Relaxed structures: Cd3In2GeO8

A uniaxial stress strained Cd3In2GeO8 along [100]. Positive strain is tensile. Indices refer to the conventional cell of the ordered crystal (Cm). The atoms and the rest of the lattice relaxed, so that the only stress is the imposed one.

Cd3In2GeO8 (Cm), relaxed in LDA (VASP):
{"group": "Cm", "cell": {"a": 17.994, "b": 3.356, "c": 6.141, "beta": 96.83}, "sites": [["Cd", "2a", 0.1794, 0.5, 0.8886], ["Cd", "2a", 0.3283, 0.5, 0.5957], ["Cd", "2a", 0.3423, 0, 0.114], ["Ge", "2a", 0.1736, 0, 0.3843], ["In", "2a", 0.0059, 0.5, 0.5151], ["In", "2a", 0.021, 0, 0.0199], ["O", "2a", 0.0574, 0.5, 0.8445], ["O", "2a", 0.0706, 0, 0.4014], ["O", "2a", 0.1539, 0, 0.0968], ["O", "2a", 0.1811, 0.5, 0.5198], ["O", "2a", 0.2785, 0, 0.3987], ["O", "2a", 0.2987, 0.5, 0.9234], ["O", "2a", 0.4467, 0.5, 0.634], ["O", "2a", 0.4624, 0, 0.1638]]}

Cd3In2GeO8 (Cm), -1% uniaxial strain along [100], relaxed in LDA (VASP):
{"group": "Cm", "cell": {"a": 17.814, "b": 3.363, "c": 6.173, "beta": 96.55}, "sites": [["Cd", "2a", 0.1793, 0.5, 0.8884], ["Cd", "2a", 0.3275, 0.5, 0.5933], ["Cd", "2a", 0.3421, 0, 0.1105], ["Ge", "2a", 0.1737, 0, 0.384], ["In", "2a", 0.0058, 0.5, 0.5168], ["In", "2a", 0.021, 0, 0.0205], ["O", "2a", 0.057, 0.5, 0.8447], ["O", "2a", 0.0705, 0, 0.4043], ["O", "2a", 0.1535, 0, 0.0977], ["O", "2a", 0.1816, 0.5, 0.5192], ["O", "2a", 0.2792, 0, 0.396], ["O", "2a", 0.2991, 0.5, 0.9215], ["O", "2a", 0.4467, 0.5, 0.6366], ["O", "2a", 0.4631, 0, 0.1664]]}

Cd3In2GeO8 (Cm), -2% uniaxial strain along [100], relaxed in LDA (VASP):
{"group": "Cm", "cell": {"a": 17.635, "b": 3.372, "c": 6.204, "beta": 96.29}, "sites": [["Cd", "2a", 0.1792, 0.5, 0.8883], ["Cd", "2a", 0.3268, 0.5, 0.5909], ["Cd", "2a", 0.3419, 0, 0.1072], ["Ge", "2a", 0.1737, 0, 0.3836], ["In", "2a", 0.0057, 0.5, 0.5185], ["In", "2a", 0.0208, 0, 0.0207], ["O", "2a", 0.0566, 0.5, 0.8448], ["O", "2a", 0.0703, 0, 0.4072], ["O", "2a", 0.1532, 0, 0.0984], ["O", "2a", 0.182, 0.5, 0.5185], ["O", "2a", 0.2798, 0, 0.3936], ["O", "2a", 0.2996, 0.5, 0.9198], ["O", "2a", 0.4467, 0.5, 0.6397], ["O", "2a", 0.4636, 0, 0.1689]]}

Cd3In2GeO8 (Cm), -3% uniaxial strain along [100], relaxed in LDA (VASP):
{"group": "Cm", "cell": {"a": 17.455, "b": 3.382, "c": 6.234, "beta": 96.04}, "sites": [["Cd", "2a", 0.1583, 0.5, 0.8959], ["Cd", "2a", 0.1738, 0, 0.4113], ["Cd", "2a", 0.3209, 0, 0.1117], ["Ge", "2a", 0.3263, 0.5, 0.6168], ["In", "2a", 0.4797, 0.5, 0.9801], ["In", "2a", 0.4944, 0, 0.4801], ["O", "2a", 0.0358, 0.5, 0.8288], ["O", "2a", 0.0532, 0, 0.3568], ["O", "2a", 0.1998, 0, 0.0819], ["O", "2a", 0.2194, 0.5, 0.6084], ["O", "2a", 0.3176, 0, 0.4826], ["O", "2a", 0.3471, 0.5, 0.9008], ["O", "2a", 0.4299, 0.5, 0.5896], ["O", "2a", 0.4437, 0, 0.155]]}

Cd3In2GeO8 (Cm), -3% uniaxial strain along [100], other dimensions held, relaxed in LDA (VASP):
{"group": "Cm", "cell": {"a": 17.455, "b": 3.356, "c": 6.138, "beta": 96.63}, "sites": [["Cd", "2a", 0.1797, 0.5, 0.8882], ["Cd", "2a", 0.3273, 0.5, 0.5911], ["Cd", "2a", 0.3416, 0, 0.1091], ["Ge", "2a", 0.1733, 0, 0.3837], ["In", "2a", 0.0056, 0.5, 0.5172], ["In", "2a", 0.0193, 0, 0.0154], ["O", "2a", 0.057, 0.5, 0.8439], ["O", "2a", 0.0696, 0, 0.4063], ["O", "2a", 0.1532, 0, 0.0967], ["O", "2a", 0.1818, 0.5, 0.5184], ["O", "2a", 0.28, 0, 0.3951], ["O", "2a", 0.3005, 0.5, 0.9204], ["O", "2a", 0.4475, 0.5, 0.6467], ["O", "2a", 0.4635, 0, 0.1678]]}
